Crystal record: Ag2AsS3 (Imm2)

The starting structure is a calculated one from the Alexandria database (agm003414555).

r2SCAN: meta-GGA DFT (our DFT code), gave the structure
HSE06: hybrid DFT (our DFT code), at the r2SCAN geometry
PBEsol: plane-wave DFT (our DFT code), relaxed for itself

Computing times, on virtual CPUs of a shared AMD EPYC server
Method | k-points | One run
r2SCAN (our DFT code) | 9×9×9 | 2.6 min on 1 CPU
r2SCAN (VASP) | 9×9×9 | not given
PBEsol (our DFT code) | 9×9×9 | 86 s on 1 CPU
TASK (VASP) | 9×9×9 | not given
r2SCAN+D3(BJ)-ATM (our DFT code) | 9×9×9 | 86 s on 1 CPU
HSE06 (our DFT code) | 9×9×9 | 79 s on 12 CPUs
One run is the wall time to compute the 6-atom cell from scratch, at fixed geometry with those k-points, plus any analysis of its bands, orbitals and charges, which differs between methods.

The formation energy's elemental references include the S8 molecule. HSE06 tends to make a metal's bands too wide and its moments too large, so a GGA is often nearer to measurement. The density of states is a broadened average over interpolated bands, and can be 20% or more from the value at the Fermi level itself.

data_Ag2AsS3
_symmetry_space_group_name_H-M 'Imm2'
_symmetry_Int_Tables_number 44
_cell_length_a 4.36
_cell_length_b 11.466
_cell_length_c 5.422
_cell_angle_alpha 90
_cell_angle_beta 90
_cell_angle_gamma 90
loop_
_atom_site_label
_atom_site_fract_x
_atom_site_fract_y
_atom_site_fract_z
S1 0 0.5 0.3356
S2 0 0.1551 0.2568
As1 0 0 0.0144
Ag1 0 0.3435 0.9951

Formation energy (eV/atom): r2SCAN gives −0.147, PBEsol gives −0.088
Volume per atom (Å³): r2SCAN gives 22.59, PBEsol gives 21.70
Bulk modulus (GPa): PBEsol gives 58
Density of states at E_F (states/eV per atom): r2SCAN gives 0.36, HSE06 gives 0.10, PBEsol gives 0.41
Shear modulus (GPa): PBEsol gives 15
Debye temperature from elasticity (K): PBEsol gives 209

It has no band gap in r2SCAN, and the states at the Fermi level are mainly S p and Ag d. It has none in HSE06 either. With 12×12×12 k-points in place of 9×9×9, r2SCAN gives a density of states at E_F of 0.39 states/eV per atom.

At 0 K, PBEsol finds no imaginary vibration at the zone centre, though the machine-learned potential PET-OMAD-S finds it unstable, with imaginary vibration in a supercell of 48 atoms (down to 48i cm⁻¹).